Relaxed structures: In3Al2AsN2P2

In In3Al2AsN2P2, every In atom was replaced by Ga or Sb. Each began in the structure of In3Al2AsN2P2, and the atoms and the lattice relaxed within its symmetry.

In3Al2AsN2P2 (Cm), relaxed in SG4 (VASP) (doubtful: the result may have an error that comes from the set-up or the analysis):
{"group": "Cm", "cell": {"a": 19.76, "b": 3.716, "c": 5.326, "beta": 104.32}, "sites": [["Al", "2a", 0.1021, 0.5, 0.5444], ["Al", "2a", 0.3806, 0, 0.4112], ["As", "2a", 0.4979, 0, 0.7158], ["In", "2a", 0.0162, 0, 0.0621], ["In", "2a", 0.201, 0, 0.2369], ["In", "2a", 0.303, 0.5, 0.7602], ["N", "2a", 0.1073, 0, 0.3967], ["N", "2a", 0.3001, 0, 0.5318], ["P", "2a", 0.1936, 0.5, 0.9207], ["P", "2a", 0.3981, 0.5, 0.1702]]}

In3Al2AsN2P2 (Cm), relaxed in vdW-DF-cx (SIESTA) (doubtful: the result may have an error that comes from the set-up or the analysis):
{"group": "Cm", "cell": {"a": 19.947, "b": 3.772, "c": 5.389, "beta": 104.37}, "sites": [["Al", "2a", 0.1017, 0.5, 0.5469], ["Al", "2a", 0.3812, 0, 0.4101], ["As", "2a", 0.4979, 0, 0.7179], ["In", "2a", 0.016, 0, 0.0596], ["In", "2a", 0.2008, 0, 0.235], ["In", "2a", 0.3032, 0.5, 0.76], ["N", "2a", 0.1073, 0, 0.3972], ["N", "2a", 0.3003, 0, 0.5314], ["P", "2a", 0.1938, 0.5, 0.9211], ["P", "2a", 0.398, 0.5, 0.1709]]}

Ga3Al2AsN2P2 (Cm), relaxed in SG4 (VASP) (doubtful: the result may have an error that comes from the set-up or the analysis):
{"group": "Cm", "cell": {"a": 18.744, "b": 3.576, "c": 5.021, "beta": 105.38}, "sites": [["Al", "2a", 0.104, 0.5, 0.5395], ["Al", "2a", 0.3773, 0, 0.4094], ["As", "2a", 0.4997, 0, 0.7387], ["Ga", "2a", 0.0179, 0, 0.062], ["Ga", "2a", 0.2004, 0, 0.2376], ["Ga", "2a", 0.3001, 0.5, 0.7548], ["N", "2a", 0.109, 0, 0.3713], ["N", "2a", 0.2924, 0, 0.5414], ["P", "2a", 0.1998, 0.5, 0.9479], ["P", "2a", 0.3995, 0.5, 0.1475]]}

Ga3Al2AsN2P2 (Cm), relaxed in r2SCAN (VASP) (doubtful: the result may have an error that comes from the set-up or the analysis):
{"group": "Cm", "cell": {"a": 18.791, "b": 3.594, "c": 5.049, "beta": 105.4}, "sites": [["Al", "2a", 0.1036, 0.5, 0.5412], ["Al", "2a", 0.3786, 0, 0.4107], ["As", "2a", 0.0003, 0.5, 0.7416], ["Ga", "2a", 0.0167, 0, 0.0583], ["Ga", "2a", 0.2004, 0, 0.2357], ["Ga", "2a", 0.3, 0.5, 0.7567], ["N", "2a", 0.1084, 0, 0.3702], ["N", "2a", 0.2934, 0, 0.5395], ["P", "2a", 0.1996, 0.5, 0.9464], ["P", "2a", 0.3988, 0.5, 0.1496]]}

Ga3Al2AsN2P2 (Cm), relaxed in HSE06 (our DFT code) (doubtful: the result may have an error that comes from the set-up or the analysis):
{"group": "Cm", "cell": {"a": 18.792, "b": 3.592, "c": 5.05, "beta": 105.4}, "sites": [["Al", "2a", 0.1035, 0.5, 0.5414], ["Al", "2a", 0.3782, 0, 0.4101], ["As", "2a", 0, 0.5, 0.7413], ["Ga", "2a", 0.0174, 0, 0.0595], ["Ga", "2a", 0.2004, 0, 0.2373], ["Ga", "2a", 0.3001, 0.5, 0.7555], ["N", "2a", 0.1086, 0, 0.3694], ["N", "2a", 0.2932, 0, 0.5398], ["P", "2a", 0.1996, 0.5, 0.9464], ["P", "2a", 0.399, 0.5, 0.1493]]}

Sb3Al2AsN2P2 (Cm), relaxed in SG4 (VASP) (doubtful: the result may have an error that comes from the set-up or the analysis):
{"group": "Cm", "cell": {"a": 24.527, "b": 3.558, "c": 4.547, "beta": 92.35}, "sites": [["Al", "2a", 0.1048, 0.5, 0.5467], ["Al", "2a", 0.4039, 0, 0.4452], ["As", "2a", 0.4988, 0, 0.6741], ["N", "2a", 0.1702, 0.5, 0.7556], ["N", "2a", 0.4012, 0.5, 0.2595], ["P", "2a", 0.0988, 0, 0.2202], ["P", "2a", 0.3198, 0, 0.6791], ["Sb", "2a", 0.1923, 0, 0.9916], ["Sb", "2a", 0.3185, 0.5, 0.0691], ["Sb", "2a", 0.4917, 0.5, 0.1089]]}

Sb3Al2AsN2P2 (Cm), relaxed in vdW-DF-cx (SIESTA) (doubtful: the result may have an error that comes from the set-up or the analysis):
{"group": "Cm", "cell": {"a": 24.844, "b": 3.628, "c": 4.741, "beta": 96.59}, "sites": [["Al", "2a", 0.0959, 0.5, 0.5881], ["Al", "2a", 0.3958, 0, 0.4177], ["As", "2a", 0.0007, 0.5, 0.3235], ["N", "2a", 0.099, 0, 0.7704], ["N", "2a", 0.3314, 0, 0.1794], ["P", "2a", 0.1789, 0.5, 0.3818], ["P", "2a", 0.4006, 0.5, 0.7308], ["Sb", "2a", 0.0077, 0, 0.913], ["Sb", "2a", 0.1815, 0, 0.0103], ["Sb", "2a", 0.3085, 0.5, 0.935]]}

Sb3Al2AsN2P2 (Cm), held on the lattice of In3Al2AsN2P2, relaxed in PBEsol (our DFT code) (doubtful: the result may have an error that comes from the set-up or the analysis):
{"group": "Cm", "cell": {"a": 19.779, "b": 3.733, "c": 5.332, "beta": 104.43}, "sites": [["Al", "2a", 0.1023, 0.5, 0.467], ["Al", "2a", 0.3835, 0, 0.4501], ["As", "2a", 0.0057, 0.5, 0.6908], ["N", "2a", 0.1122, 0, 0.3365], ["N", "2a", 0.3408, 0, 0.7192], ["P", "2a", 0.1803, 0.5, 0.8817], ["P", "2a", 0.37, 0.5, 0.1914], ["Sb", "2a", 0.0005, 0, 0.0621], ["Sb", "2a", 0.2112, 0, 0.2252], ["Sb", "2a", 0.2934, 0.5, 0.726]]}

Sb3Al2AsN2P2 (Cm), held on the lattice of In3Al2AsN2P2, relaxed in SG4 (VASP) (doubtful: the result may have an error that comes from the set-up or the analysis):
{"group": "Cm", "cell": {"a": 19.759, "b": 3.72, "c": 5.321, "beta": 104.3}, "sites": [["Al", "2a", 0.1026, 0.5, 0.4591], ["Al", "2a", 0.3851, 0, 0.4567], ["As", "2a", 0.0076, 0.5, 0.6945], ["N", "2a", 0.1109, 0, 0.328], ["N", "2a", 0.3421, 0, 0.7263], ["P", "2a", 0.1803, 0.5, 0.8767], ["P", "2a", 0.3666, 0.5, 0.1974], ["Sb", "2a", 0.2121, 0, 0.2235], ["Sb", "2a", 0.2936, 0.5, 0.7232], ["Sb", "2a", 0.499, 0.5, 0.0645]]}

Sb3Al2AsN2P2 (Cm), held on the lattice of In3Al2AsN2P2, relaxed in r2SCAN (VASP) (doubtful: the result may have an error that comes from the set-up or the analysis):
{"group": "Cm", "cell": {"a": 19.802, "b": 3.747, "c": 5.351, "beta": 104.44}, "sites": [["Al", "2a", 0.1015, 0.5, 0.4742], ["Al", "2a", 0.383, 0, 0.4461], ["As", "2a", 0.0047, 0.5, 0.6868], ["N", "2a", 0.1118, 0, 0.34], ["N", "2a", 0.3405, 0, 0.7119], ["P", "2a", 0.1812, 0.5, 0.8818], ["P", "2a", 0.3711, 0.5, 0.193], ["Sb", "2a", 0.0018, 0, 0.0595], ["Sb", "2a", 0.209, 0, 0.2252], ["Sb", "2a", 0.2953, 0.5, 0.7314]]}
